Relaxed structures: Y2Sc3In2N7

In Y2Sc3In2N7, one Sc atom in 9 (site 3 of 3) was replaced by Zr, Lu or Hf. All runs used one cell of 42 atoms, in which the atoms and the lattice relaxed.

Y2Sc3In2N7 (R3m), relaxed in r2SCAN:
{"group": "R3m", "cell": {"a": 3.313, "c": 55.889}, "sites": [["In", "3a", 0, 0, 0.2874], ["In", "3a", 0, 0, 0.8563], ["N", "3a", 0, 0, 0.069], ["N", "3a", 0, 0, 0.2137], ["N", "3a", 0, 0, 0.3565], ["N", "3a", 0, 0, 0.4987], ["N", "3a", 0, 0, 0.6449], ["N", "3a", 0, 0, 0.7871], ["N", "3a", 0, 0, 0.93], ["Sc", "3a", 0, 0, 0.0002], ["Sc", "3a", 0, 0, 0.1435], ["Sc", "3a", 0, 0, 0.7127], ["Y", "3a", 0, 0, 0.428], ["Y", "3a", 0, 0, 0.5718]]}

Zr substituting for Sc (site 3 of 3) in Y2Sc3In2N7 (R3m), 1 in 9, relaxed in r2SCAN:
42
Lattice="0.0008 5.7353 -0.0009 4.9682 2.8684 -0.0019 -1.6508 -0.9531 -18.68" pbc="T T T"
N 1.659 0.958 -17.449
N 0.004 3.825 -17.448
N 3.315 3.826 -17.449
In 0.004 0.002 -16.127
In 1.66 2.87 -16.128
In 3.316 5.738 -16.129
N 0.004 1.914 -14.751
N 3.316 1.914 -14.751
N 1.66 4.782 -14.752
Y 1.659 0.958 -13.394
Y 0.005 3.827 -13.394
Y 3.317 3.826 -13.395
N 0.004 0.003 -11.971
N 1.661 2.871 -11.969
N 3.317 5.738 -11.97
In 0.005 1.921 -10.658
In 3.31 1.911 -10.66
In 1.667 4.779 -10.659
N 1.654 0.955 -9.273
N 0.006 3.835 -9.273
N 3.325 3.823 -9.274
Zr -0.002 -0.001 -7.997
Sc 1.654 2.866 -8.027
Sc 3.31 5.735 -8.028
N 0.004 1.872 -6.782
N 3.349 1.933 -6.781
N 1.624 4.803 -6.783
Y 1.667 0.963 -5.261
Y 0.003 3.813 -5.261
Y 3.305 3.831 -5.262
N -0.001 -0.001 -3.866
N 1.656 2.867 -3.859
N 3.312 5.736 -3.859
Sc 0.003 1.913 -2.572
Sc 3.317 1.915 -2.573
Sc 1.659 4.782 -2.573
N 1.65 0.952 -1.288
N -0.001 3.827 -1.287
N 3.315 3.821 -1.288
Sc 0.003 0.002 -0.029
Sc 1.659 2.87 -0.03
Sc 3.316 5.737 -0.03

Zr substituting for Sc (site 3 of 3) in Y2Sc3In2N7 (R3m), 1 in 9, relaxed in PBEsol (doubtful: it relaxed to a cell whose proportions differ from the given one's by over 8%):
42
Lattice="0.0009 5.7066 -0.0011 4.9435 2.8541 -0.0023 -1.6415 -0.9477 -18.5423" pbc="T T T"
N 1.651 0.953 -17.335
N 0.005 3.806 -17.334
N 3.3 3.807 -17.335
In 0.004 0.003 -16.012
In 1.653 2.856 -16.012
In 3.301 5.71 -16.014
N 0.004 1.905 -14.636
N 3.3 1.905 -14.637
N 1.653 4.758 -14.637
Y 1.651 0.953 -13.296
Y 0.005 3.808 -13.296
Y 3.301 3.807 -13.297
N 0.005 0.003 -11.889
N 1.653 2.857 -11.89
N 3.302 5.71 -11.891
In 0.006 1.912 -10.578
In 3.294 1.902 -10.579
In 1.66 4.755 -10.579
N 1.647 0.951 -9.191
N 0.006 3.815 -9.192
N 3.308 3.805 -9.193
Sc 1.646 2.852 -7.962
Sc 3.294 5.706 -7.963
Zr -0.002 -0.001 -7.936
N 0.005 1.865 -6.727
N 3.33 1.923 -6.726
N 1.619 4.778 -6.729
Y 1.659 0.958 -5.221
Y 0.003 3.795 -5.221
Y 3.289 3.812 -5.222
N -0.001 -0.001 -3.835
N 1.648 2.852 -3.827
N 3.295 5.708 -3.829
Sc 0.004 1.904 -2.555
Sc 3.301 1.906 -2.556
Sc 1.652 4.758 -2.556
N 1.641 0.947 -1.283
N -0.001 3.808 -1.281
N 3.298 3.801 -1.282
Sc 0.003 0.002 -0.034
Sc 1.652 2.856 -0.035
Sc 3.3 5.709 -0.036

Lu substituting for Sc (site 3 of 3) in Y2Sc3In2N7 (R3m), 1 in 9, relaxed in r2SCAN:
42
Lattice="0 5.7513 -0.0001 4.9809 2.8757 -0.0001 -1.6599 -0.9583 -18.6787" pbc="T T T"
N 1.661 0.959 -17.463
N 0.001 3.835 -17.463
N 3.321 3.835 -17.463
In 0 0 -16.109
In 1.661 2.876 -16.108
In 3.321 5.752 -16.108
N 0 1.917 -14.768
N 3.321 1.917 -14.768
N 1.66 4.793 -14.768
Y 1.66 0.959 -13.378
Y 0 3.835 -13.378
Y 3.321 3.834 -13.378
N 0 0 -11.977
N 1.661 2.876 -12.001
N 3.321 5.751 -12.001
In 0 1.929 -10.648
In 3.31 1.911 -10.648
In 1.671 4.787 -10.648
N 1.695 0.978 -9.297
N 0 3.794 -9.297
N 3.286 3.854 -9.297
Lu 0 0 -8.06
Sc 1.66 2.876 -8.029
Sc 3.321 5.751 -8.029
N 0 1.944 -6.724
N 3.297 1.904 -6.724
N 1.684 4.779 -6.724
Y 1.662 0.96 -5.282
Y 0 3.832 -5.282
Y 3.319 3.835 -5.282
N 0 0 -3.848
N 1.66 2.876 -3.848
N 3.321 5.751 -3.848
Sc 0 1.917 -2.563
Sc 3.321 1.917 -2.564
Sc 1.66 4.793 -2.564
N 1.66 0.959 -1.292
N 0 3.834 -1.292
N 3.321 3.834 -1.292
Sc 0 0 -0.008
Sc 1.661 2.876 -0.008
Sc 3.321 5.752 -0.008

Lu substituting for Sc (site 3 of 3) in Y2Sc3In2N7 (R3m), 1 in 9, relaxed in PBEsol (doubtful: it relaxed to a cell whose proportions differ from the given one's by over 8%):
42
Lattice="0.0001 5.7259 -0.0001 4.9589 2.863 -0.0003 -1.6522 -0.9539 -18.5231" pbc="T T T"
N 1.654 0.955 -17.331
N 0.001 3.818 -17.331
N 3.307 3.818 -17.331
In 0.001 0 -15.978
In 1.654 2.863 -15.977
In 3.307 5.726 -15.977
N 0.001 1.909 -14.638
N 3.307 1.909 -14.638
N 1.654 4.772 -14.638
Y 1.653 0.954 -13.267
Y 0 3.818 -13.267
Y 3.307 3.817 -13.267
N 0 0 -11.887
N 1.653 2.863 -11.909
N 3.306 5.726 -11.909
In 0 1.919 -10.557
In 3.297 1.904 -10.558
In 1.662 4.767 -10.558
N 1.689 0.975 -9.208
N 0 3.775 -9.208
N 3.269 3.838 -9.208
Lu 0 0 -7.992
Sc 1.653 2.863 -7.957
Sc 3.306 5.726 -7.957
N 0 1.936 -6.666
N 3.282 1.895 -6.666
N 1.677 4.758 -6.666
Y 1.655 0.955 -5.235
Y 0 3.816 -5.235
Y 3.305 3.818 -5.235
N 0 0 -3.813
N 1.653 2.863 -3.813
N 3.306 5.726 -3.814
Sc 0 1.909 -2.542
Sc 3.306 1.909 -2.542
Sc 1.653 4.772 -2.542
N 1.653 0.954 -1.284
N 0 3.817 -1.284
N 3.306 3.817 -1.284
Sc 0 0 -0.012
Sc 1.653 2.863 -0.012
Sc 3.306 5.726 -0.012

Hf substituting for Sc (site 3 of 3) in Y2Sc3In2N7 (R3m), 1 in 9, relaxed in r2SCAN:
42
Lattice="0.0007 5.7309 -0.0008 4.9642 2.8661 -0.0017 -1.65 -0.9526 -18.6747" pbc="T T T"
N 1.657 0.957 -17.443
N 0.003 3.822 -17.442
N 3.312 3.823 -17.443
In 0.003 0.002 -16.123
In 1.658 2.868 -16.124
In 3.313 5.733 -16.125
N 0.003 1.912 -14.744
N 3.312 1.912 -14.744
N 1.659 4.778 -14.745
Y 1.657 0.957 -13.388
Y 0.004 3.824 -13.388
Y 3.314 3.822 -13.389
N 0.004 0.002 -11.968
N 1.659 2.868 -11.957
N 3.314 5.734 -11.958
In 0.004 1.917 -10.652
In 3.309 1.911 -10.653
In 1.663 4.776 -10.653
N 1.637 0.945 -9.261
N 0.005 3.849 -9.261
N 3.337 3.811 -9.262
Hf -0.001 -0.001 -7.989
Sc 1.653 2.865 -8.026
Sc 3.308 5.73 -8.026
N 0.004 1.86 -6.79
N 3.356 1.938 -6.789
N 1.613 4.804 -6.791
Y 1.666 0.962 -5.262
Y 0.002 3.81 -5.262
Y 3.301 3.828 -5.263
N -0.001 -0.001 -3.869
N 1.655 2.865 -3.862
N 3.309 5.732 -3.863
Sc 0.003 1.911 -2.574
Sc 3.314 1.913 -2.575
Sc 1.657 4.778 -2.575
N 1.648 0.952 -1.289
N -0.001 3.825 -1.288
N 3.312 3.818 -1.289
Sc 0.002 0.001 -0.031
Sc 1.657 2.867 -0.032
Sc 3.313 5.733 -0.033

Hf substituting for Sc (site 3 of 3) in Y2Sc3In2N7 (R3m), 1 in 9, relaxed in PBEsol (doubtful: it relaxed to a cell whose proportions differ from the given one's by over 8%):
42
Lattice="0.0009 5.7028 -0.0011 4.9401 2.8521 -0.0021 -1.6407 -0.9473 -18.5395" pbc="T T T"
N 1.65 0.953 -17.331
N 0.004 3.804 -17.33
N 3.297 3.805 -17.331
In 0.004 0.002 -16.01
In 1.651 2.854 -16.01
In 3.298 5.706 -16.012
N 0.004 1.903 -14.632
N 3.297 1.904 -14.632
N 1.651 4.755 -14.633
Y 1.65 0.952 -13.293
Y 0.005 3.805 -13.293
Y 3.299 3.804 -13.294
N 0.005 0.003 -11.888
N 1.652 2.854 -11.881
N 3.299 5.706 -11.882
In 0.005 1.909 -10.574
In 3.294 1.902 -10.575
In 1.656 4.753 -10.575
N 1.632 0.942 -9.182
N 0.006 3.827 -9.183
N 3.318 3.794 -9.184
Sc 1.645 2.851 -7.962
Sc 3.292 5.702 -7.963
Hf -0.001 -0.001 -7.927
N 0.004 1.855 -6.734
N 3.337 1.926 -6.733
N 1.61 4.779 -6.735
Y 1.658 0.957 -5.222
Y 0.003 3.792 -5.222
Y 3.286 3.809 -5.223
N -0.001 -0.001 -3.838
N 1.647 2.851 -3.83
N 3.293 5.704 -3.831
Sc 0.004 1.902 -2.557
Sc 3.298 1.904 -2.558
Sc 1.65 4.755 -2.558
N 1.64 0.947 -1.284
N -0.001 3.806 -1.282
N 3.296 3.799 -1.283
Sc 0.003 0.002 -0.036
Sc 1.65 2.854 -0.037
Sc 3.298 5.705 -0.038
